Relaxed structures: Fe4AlGaO8

In Fe4AlGaO8, every Fe atom was replaced by Ru or Os. Each began in the structure of Fe4AlGaO8, and the atoms and the lattice relaxed within its symmetry.

Fe4AlGaO8 (F-43m), spin-polarized, relaxed in r2SCAN (VASP):
{"group": "F-43m", "cell": {"a": 8.32}, "sites": [["Al", "4b", 0, 0, 0.5], ["Fe", "16e", 0.1268, 0.1268, 0.8732], ["Ga", "4c", 0.25, 0.25, 0.25], ["O", "16e", 0.1208, 0.1208, 0.1208], ["O", "16e", 0.124, 0.124, 0.624]]}

Os4AlGaO8 (F-43m), spin-polarized, unstable to distortion according to a learned potential, relaxed in r2SCAN (VASP):
{"group": "F-43m", "cell": {"a": 8.52}, "sites": [["Al", "4c", 0.25, 0.25, 0.25], ["Ga", "4b", 0, 0, 0.5], ["O", "16e", 0.1275, 0.1275, 0.6275], ["O", "16e", 0.1293, 0.1293, 0.1293], ["Os", "16e", 0.1239, 0.1239, 0.8761]]}

Os4AlGaO8 (F-43m), held on the lattice of Fe4AlGaO8, relaxed in PBEsol (VASP):
{"group": "F-43m", "cell": {"a": 8.31}, "sites": [["Al", "4b", 0, 0, 0.5], ["Ga", "4c", 0.25, 0.25, 0.25], ["O", "16e", 0.1211, 0.1211, 0.6211], ["O", "16e", 0.1222, 0.1222, 0.1222], ["Os", "16e", 0.1263, 0.1263, 0.8737]]}
